Relaxed structures: TiSi2

In TiSi2, every Si atom was replaced by Al or Ta. Each began in the structure of TiSi2, and the atoms and the lattice relaxed within its symmetry.

TiAl2 (Cmcm), relaxed in LDA (Quantum ESPRESSO):
{"group": "Cmcm", "cell": {"a": 3.897, "b": 12.724, "c": 3.722}, "sites": [["Al", "4c", 0, 0.2509, 0.75], ["Al", "4c", 0, 0.4219, 0.25], ["Ti", "4c", 0, 0.0832, 0.25]]}

TiTa2 (Cmcm), unstable to distortion according to a learned potential, relaxed in PBEsol (VASP):
{"group": "Cmcm", "cell": {"a": 3.274, "b": 13.785, "c": 4.57}, "sites": [["Ta", "4c", 0, 0.246, 0.25], ["Ta", "4c", 0, 0.4213, 0.75], ["Ti", "4c", 0, 0.0876, 0.75]]}

TiTa2 (Cmcm), unstable to distortion according to a learned potential, relaxed in LDA (Quantum ESPRESSO):
{"group": "Cmcm", "cell": {"a": 3.244, "b": 13.622, "c": 4.533}, "sites": [["Ta", "4c", 0, 0.247, 0.25], ["Ta", "4c", 0, 0.4207, 0.75], ["Ti", "4c", 0, 0.0862, 0.75]]}

TiAl2 (Cmcm), held on the lattice of TiSi2, relaxed in PBEsol (VASP):
{"group": "Cmcm", "cell": {"a": 3.518, "b": 13.347, "c": 3.556}, "sites": [["Al", "4c", 0, 0.2517, 0.25], ["Al", "4c", 0, 0.4222, 0.75], ["Ti", "4c", 0, 0.0866, 0.75]]}

TiAl2 (Cmcm), held on the lattice of TiSi2, relaxed in LDA (Quantum ESPRESSO):
{"group": "Cmcm", "cell": {"a": 3.488, "b": 13.264, "c": 3.53}, "sites": [["Al", "4c", 0, 0.2518, 0.25], ["Al", "4c", 0, 0.4224, 0.75], ["Ti", "4c", 0, 0.0866, 0.75]]}
